Crystal record: CrGeTe2 (P-3m1)

The starting structure is that of CrTe (Pnma), with 1/2 of the Cr replaced by Ge in one ordered arrangement.

We optimised the atoms and lattice with plane-wave PBE in VASP, keeping the symmetry. For comparison we relaxed it with the machine-learned potential PET-OMat-S.

Computing times, on virtual CPUs of a shared server
Method | k-points | One run
PBE (VASP) | 10×10×5 | 3.2 min on 2 CPUs
PET-OMat-S | n/a | under 1 s on 1 CPU
One run is the wall time to compute the 4-atom cell from scratch, at fixed geometry with those k-points, plus any analysis of its bands, orbitals and charges, which differs between methods.

The density of states is a broadened average over interpolated bands, and can be 20% or more from the value at the Fermi level itself. The Fermi velocity is from interpolated bands, which at times puts it 10 to 20% too low. The spins were started parallel, and another order may lie lower.

data_CrGeTe2
_symmetry_space_group_name_H-M 'P-3m1'
_symmetry_Int_Tables_number 164
_cell_length_a 4.161
_cell_length_b 4.161
_cell_length_c 6.795
_cell_angle_alpha 90
_cell_angle_beta 90
_cell_angle_gamma 120
loop_
_atom_site_label
_atom_site_fract_x
_atom_site_fract_y
_atom_site_fract_z
Cr1 0 0 0
Ge1 0 0 0.5
Te1 0.3333 0.6667 0.2271

Formation energy (eV/atom): PBE gives −0.008, PET-OMat-S gives −0.015
Spin moment per atom (μB): PBE gives 1.00
Volume per atom (Å³): PBE gives 25.48, PET-OMat-S gives 25.84
Bulk modulus (GPa): PET-OMat-S gives 53
Density of states at E_F (states/eV per atom): PBE gives 0.36
Highest phonon at Γ (cm⁻¹): PET-OMat-S gives 167
Mean Fermi velocity (10⁵ m/s): PBE gives 4.9

It has no band gap in PBE, and the states at the Fermi level are mainly Cr d.

At 0 K, PBE in the program GPAW finds no imaginary vibration at the zone centre.